Relaxed structures: CsK2InBr4

Hydrostatic pressure was applied to CsK2InBr4. The atoms and the lattice relaxed at each pressure.

CsK2InBr4 (I4/mmm), at 1 GPa, relaxed in HSE06 (VASP):
{"group": "I4/mmm", "cell": {"a": 6.755, "c": 13.438}, "sites": [["Br", "4c", 0, 0.5, 0], ["Br", "4e", 0, 0, 0.261], ["Cs", "2a", 0, 0, 0], ["In", "2b", 0, 0, 0.5], ["K", "4d", 0, 0.5, 0.25]]}

CsK2InBr4 (I4/mmm), at 1 GPa, relaxed in PBEsol (VASP):
{"group": "I4/mmm", "cell": {"a": 6.626, "c": 13.184}, "sites": [["Br", "4c", 0, 0.5, 0], ["Br", "4e", 0, 0, 0.2617], ["Cs", "2a", 0, 0, 0], ["In", "2b", 0, 0, 0.5], ["K", "4d", 0, 0.5, 0.25]]}

CsK2InBr4 (I4/mmm), at 1 GPa, relaxed in r2SCAN (VASP):
{"group": "I4/mmm", "cell": {"a": 6.72, "c": 13.351}, "sites": [["Br", "4c", 0, 0.5, 0], ["Br", "4e", 0, 0, 0.2614], ["Cs", "2a", 0, 0, 0], ["In", "2b", 0, 0, 0.5], ["K", "4d", 0, 0.5, 0.25]]}

CsK2InBr4 (I4/mmm), at 1 GPa, relaxed in r2SCAN-L (VASP):
{"group": "I4/mmm", "cell": {"a": 6.686, "c": 13.295}, "sites": [["Br", "4c", 0, 0.5, 0], ["Br", "4e", 0, 0, 0.2604], ["Cs", "2a", 0, 0, 0], ["In", "2b", 0, 0, 0.5], ["K", "4d", 0, 0.5, 0.25]]}

CsK2InBr4 (I4/mmm), at 2 GPa, relaxed in HSE06 (VASP):
{"group": "I4/mmm", "cell": {"a": 6.645, "c": 13.227}, "sites": [["Br", "4c", 0, 0.5, 0], ["Br", "4e", 0, 0, 0.2606], ["Cs", "2a", 0, 0, 0], ["In", "2b", 0, 0, 0.5], ["K", "4d", 0, 0.5, 0.25]]}

CsK2InBr4 (I4/mmm), at 2 GPa, relaxed in PBEsol (VASP):
{"group": "I4/mmm", "cell": {"a": 6.529, "c": 12.998}, "sites": [["Br", "4c", 0, 0.5, 0], ["Br", "4e", 0, 0, 0.2613], ["Cs", "2a", 0, 0, 0], ["In", "2b", 0, 0, 0.5], ["K", "4d", 0, 0.5, 0.25]]}

CsK2InBr4 (I4/mmm), at 2 GPa, relaxed in r2SCAN (VASP):
{"group": "I4/mmm", "cell": {"a": 6.618, "c": 13.161}, "sites": [["Br", "4c", 0, 0.5, 0], ["Br", "4e", 0, 0, 0.2611], ["Cs", "2a", 0, 0, 0], ["In", "2b", 0, 0, 0.5], ["K", "4d", 0, 0.5, 0.25]]}

CsK2InBr4 (I4/mmm), at 2 GPa, relaxed in r2SCAN-L (VASP):
{"group": "I4/mmm", "cell": {"a": 6.589, "c": 13.109}, "sites": [["Br", "4c", 0, 0.5, 0], ["Br", "4e", 0, 0, 0.2602], ["Cs", "2a", 0, 0, 0], ["In", "2b", 0, 0, 0.5], ["K", "4d", 0, 0.5, 0.25]]}

CsK2InBr4 (I4/mmm), at 4 GPa, relaxed in HSE06 (VASP):
{"group": "I4/mmm", "cell": {"a": 6.482, "c": 12.912}, "sites": [["Br", "4c", 0, 0.5, 0], ["Br", "4e", 0, 0, 0.2602], ["Cs", "2a", 0, 0, 0], ["In", "2b", 0, 0, 0.5], ["K", "4d", 0, 0.5, 0.25]]}

CsK2InBr4 (I4/mmm), at 4 GPa, relaxed in PBEsol (VASP):
{"group": "I4/mmm", "cell": {"a": 6.381, "c": 12.714}, "sites": [["Br", "4c", 0, 0.5, 0], ["Br", "4e", 0, 0, 0.2608], ["Cs", "2a", 0, 0, 0], ["In", "2b", 0, 0, 0.5], ["K", "4d", 0, 0.5, 0.25]]}

CsK2InBr4 (I4/mmm), at 4 GPa, relaxed in r2SCAN (VASP):
{"group": "I4/mmm", "cell": {"a": 6.465, "c": 12.868}, "sites": [["Br", "4c", 0, 0.5, 0], ["Br", "4e", 0, 0, 0.2608], ["Cs", "2a", 0, 0, 0], ["In", "2b", 0, 0, 0.5], ["K", "4d", 0, 0.5, 0.25]]}

CsK2InBr4 (I4/mmm), at 4 GPa, relaxed in r2SCAN-L (VASP):
{"group": "I4/mmm", "cell": {"a": 6.442, "c": 12.829}, "sites": [["Br", "4c", 0, 0.5, 0], ["Br", "4e", 0, 0, 0.2599], ["Cs", "2a", 0, 0, 0], ["In", "2b", 0, 0, 0.5], ["K", "4d", 0, 0.5, 0.25]]}
